Crystal record: BaCdGa (P63/mmc)

BaCdGa was modelled from BaZnSn (P63/mmc) by replacing Zn by Cd, then replacing Sn by Ga.

How was it computed?
Structure relaxed by r2SCAN in our DFT code. Relaxed separately: the hybrid HSE06 (our DFT code), PBEsol (our DFT code) and the machine-learned potential PET-OMAD-S.

Computing times, on virtual CPUs of a shared AMD EPYC server
Method | k-points | One run
r2SCAN (our DFT code) | 9×9×4 | 43 s on 1 CPU
PBEsol (our DFT code) | 9×9×4 | 50 s on 1 CPU
r2SCAN+SOC (our DFT code) | 9×9×4 | 81 s on 1 CPU
HSE06 (our DFT code) | 7×7×3 | 29 s on 4 CPUs
PET-OMAD-S | n/a | under 1 s on 1 CPU
One run is the wall time to compute the 6-atom cell from scratch, at fixed geometry with those k-points, plus any analysis of its bands, orbitals and charges, which differs between methods.

A machine-learned potential finds that this structure, once disturbed, distorts and gains at least 37 meV per atom. HSE06 tends to make a metal's bands too wide and its moments too large, so a GGA is often nearer to measurement. The density of states is a broadened average over interpolated bands, and can be 20% or more from the value at the Fermi level itself.

What does the calculation predict?
Property | r2SCAN | HSE06 | PBEsol | PET-OMAD-S
Formation energy (eV/atom) | −0.393 | −0.352 | −0.341 | −0.336
Volume per atom (Å³) | 30.74 | 30.88 | 29.02 | 29.56
Bulk modulus (GPa) | n/a | 30 | 32 | 28
Density of states at E_F (states/eV per atom) | 0.93 | 0.57 | 0.89 | n/a
Shear modulus (GPa) | n/a | 18 | 17 | 13
Debye temperature from elasticity (K) | n/a | 188 | 182 | 156
Highest phonon at Γ (cm⁻¹) | 138 | 140 | 145 | 138

It has no band gap in r2SCAN, and the states at the Fermi level are mainly Ga p. It has none in HSE06 either. mBEEF in the program VASP has no result, as its relaxation didn't settle in 14 steps.

What is known of its stability?
At 0 K, r2SCAN finds no imaginary vibration at the zone centre, though PET-OMAD-S finds it unstable, with imaginary vibration in a supercell of 48 atoms (down to 35i cm⁻¹).

Where are the atoms?
Hexagonal, P63/mmc (No. 194), with a = 4.951 Å, c = 8.687 Å
Cd 2c (1/3, 2/3, 1/4)
Ga 2d (2/3, 1/3, 1/4)
Ba 2a (0, 0, 0)